Relaxed structures: VSe2

A uniaxial stress strained a sheet of VSe2 along a shortest lattice vector. Positive strain is tensile. The atoms and the rest of the lattice relaxed, so that the only stress is the imposed one.

A sheet of VSe2, -1% uniaxial strain along a shortest lattice vector, spin-polarized, not the ground state, relaxed in PBEsol (GPAW):
3
Lattice="-1.6163 -2.8323 0 3.2327 0 0 0 0 16.1466" pbc="T T F"
Se 0 -1.883 6.484
V 0 0 8.073
Se 1.616 -0.949 9.663

A sheet of VSe2, -0.5% uniaxial strain along a shortest lattice vector, spin-polarized, not the ground state, relaxed in PBEsol (GPAW):
3
Lattice="-1.6245 -2.8299 0 3.249 0 0 0 0 16.1466" pbc="T T F"
Se 0 -1.884 6.487
V 0 0 8.073
Se 1.624 -0.946 9.66

A sheet of VSe2, +0.5% uniaxial strain along a shortest lattice vector, spin-polarized, not the ground state, relaxed in PBEsol (GPAW):
3
Lattice="-1.6408 -2.8259 0 3.2816 0 0 0 0 16.1466" pbc="T T F"
Se 0 -1.886 6.492
V 0 0 8.073
Se 1.641 -0.939 9.654

A sheet of VSe2, +1% uniaxial strain along a shortest lattice vector, spin-polarized, not the ground state, relaxed in PBEsol (GPAW):
3
Lattice="-1.649 -2.8241 0 3.298 0 0 0 0 16.1466" pbc="T T F"
Se 0 -1.888 6.495
V 0 0 8.073
Se 1.649 -0.937 9.652

A sheet of VSe2, +1% uniaxial strain along a shortest lattice vector, other dimensions held, spin-polarized, not the ground state, relaxed in PBEsol (GPAW):
3
Lattice="-1.649 -2.8278 0 3.298 0 0 0 0 16.1466" pbc="T T F"
Se 0 -1.889 6.496
V 0 0 8.073
Se 1.649 -0.938 9.651
